Relaxed structures: W3Mo5N8

Hydrostatic pressure was applied to W3Mo5N8. The atoms and the lattice relaxed at each pressure.

W3Mo5N8 (P3m1), at 2 GPa, relaxed in r2SCAN (VASP):
{"group": "P3m1", "cell": {"a": 2.845, "c": 22.938}, "sites": [["Mo", "1a", 0, 0, 0.0005], ["Mo", "1a", 0, 0, 0.124], ["Mo", "1a", 0, 0, 0.5018], ["Mo", "1a", 0, 0, 0.6253], ["Mo", "1a", 0, 0, 0.7489], ["N", "1b", "1/3", "2/3", 0.0641], ["N", "1b", "1/3", "2/3", 0.1853], ["N", "1b", "1/3", "2/3", 0.5652], ["N", "1b", "1/3", "2/3", 0.6853], ["N", "1c", "2/3", "1/3", 0.3162], ["N", "1c", "2/3", "1/3", 0.4345], ["N", "1c", "2/3", "1/3", 0.816], ["N", "1c", "2/3", "1/3", 0.9335], ["W", "1a", 0, 0, 0.2489], ["W", "1a", 0, 0, 0.3759], ["W", "1a", 0, 0, 0.8747]]}

W3Mo5N8 (P3m1), at 2 GPa, relaxed in PBEsol (Quantum ESPRESSO):
{"group": "P3m1", "cell": {"a": 2.828, "c": 22.694}, "sites": [["Mo", "1a", 0, 0, 0.0004], ["Mo", "1a", 0, 0, 0.1239], ["Mo", "1a", 0, 0, 0.5018], ["Mo", "1a", 0, 0, 0.6254], ["Mo", "1a", 0, 0, 0.749], ["N", "1b", "1/3", "2/3", 0.0635], ["N", "1b", "1/3", "2/3", 0.1853], ["N", "1b", "1/3", "2/3", 0.5649], ["N", "1b", "1/3", "2/3", 0.6857], ["N", "1c", "2/3", "1/3", 0.3155], ["N", "1c", "2/3", "1/3", 0.4356], ["N", "1c", "2/3", "1/3", 0.8151], ["N", "1c", "2/3", "1/3", 0.9343], ["W", "1a", 0, 0, 0.2491], ["W", "1a", 0, 0, 0.376], ["W", "1a", 0, 0, 0.8747]]}

W3Mo5N8 (P3m1), at 4 GPa, relaxed in r2SCAN (VASP):
{"group": "P3m1", "cell": {"a": 2.839, "c": 22.903}, "sites": [["Mo", "1a", 0, 0, 0.0005], ["Mo", "1a", 0, 0, 0.124], ["Mo", "1a", 0, 0, 0.5018], ["Mo", "1a", 0, 0, 0.6253], ["Mo", "1a", 0, 0, 0.7489], ["N", "1b", "1/3", "2/3", 0.0641], ["N", "1b", "1/3", "2/3", 0.1852], ["N", "1b", "1/3", "2/3", 0.5652], ["N", "1b", "1/3", "2/3", 0.6853], ["N", "1c", "2/3", "1/3", 0.3161], ["N", "1c", "2/3", "1/3", 0.4345], ["N", "1c", "2/3", "1/3", 0.8159], ["N", "1c", "2/3", "1/3", 0.9336], ["W", "1a", 0, 0, 0.249], ["W", "1a", 0, 0, 0.3759], ["W", "1a", 0, 0, 0.8747]]}

W3Mo5N8 (P3m1), at 4 GPa, relaxed in PBEsol (Quantum ESPRESSO):
{"group": "P3m1", "cell": {"a": 2.823, "c": 22.663}, "sites": [["Mo", "1a", 0, 0, 0.0004], ["Mo", "1a", 0, 0, 0.1239], ["Mo", "1a", 0, 0, 0.5017], ["Mo", "1a", 0, 0, 0.6254], ["Mo", "1a", 0, 0, 0.749], ["N", "1b", "1/3", "2/3", 0.0635], ["N", "1b", "1/3", "2/3", 0.1853], ["N", "1b", "1/3", "2/3", 0.5649], ["N", "1b", "1/3", "2/3", 0.6857], ["N", "1c", "2/3", "1/3", 0.3155], ["N", "1c", "2/3", "1/3", 0.4356], ["N", "1c", "2/3", "1/3", 0.815], ["N", "1c", "2/3", "1/3", 0.9344], ["W", "1a", 0, 0, 0.2491], ["W", "1a", 0, 0, 0.3761], ["W", "1a", 0, 0, 0.8747]]}

W3Mo5N8 (P3m1), at 6 GPa, relaxed in r2SCAN (VASP):
{"group": "P3m1", "cell": {"a": 2.834, "c": 22.869}, "sites": [["Mo", "1a", 0, 0, 0.0005], ["Mo", "1a", 0, 0, 0.124], ["Mo", "1a", 0, 0, 0.5017], ["Mo", "1a", 0, 0, 0.6253], ["Mo", "1a", 0, 0, 0.7489], ["N", "1b", "1/3", "2/3", 0.0641], ["N", "1b", "1/3", "2/3", 0.1852], ["N", "1b", "1/3", "2/3", 0.5652], ["N", "1b", "1/3", "2/3", 0.6853], ["N", "1c", "2/3", "1/3", 0.3161], ["N", "1c", "2/3", "1/3", 0.4346], ["N", "1c", "2/3", "1/3", 0.8158], ["N", "1c", "2/3", "1/3", 0.9336], ["W", "1a", 0, 0, 0.249], ["W", "1a", 0, 0, 0.3759], ["W", "1a", 0, 0, 0.8747]]}

W3Mo5N8 (P3m1), at 6 GPa, relaxed in PBEsol (Quantum ESPRESSO):
{"group": "P3m1", "cell": {"a": 2.818, "c": 22.632}, "sites": [["Mo", "1a", 0, 0, 0.0003], ["Mo", "1a", 0, 0, 0.1239], ["Mo", "1a", 0, 0, 0.5017], ["Mo", "1a", 0, 0, 0.6254], ["Mo", "1a", 0, 0, 0.749], ["N", "1b", "1/3", "2/3", 0.0635], ["N", "1b", "1/3", "2/3", 0.1853], ["N", "1b", "1/3", "2/3", 0.5649], ["N", "1b", "1/3", "2/3", 0.6857], ["N", "1c", "2/3", "1/3", 0.3154], ["N", "1c", "2/3", "1/3", 0.4357], ["N", "1c", "2/3", "1/3", 0.8149], ["N", "1c", "2/3", "1/3", 0.9344], ["W", "1a", 0, 0, 0.2491], ["W", "1a", 0, 0, 0.3761], ["W", "1a", 0, 0, 0.8747]]}
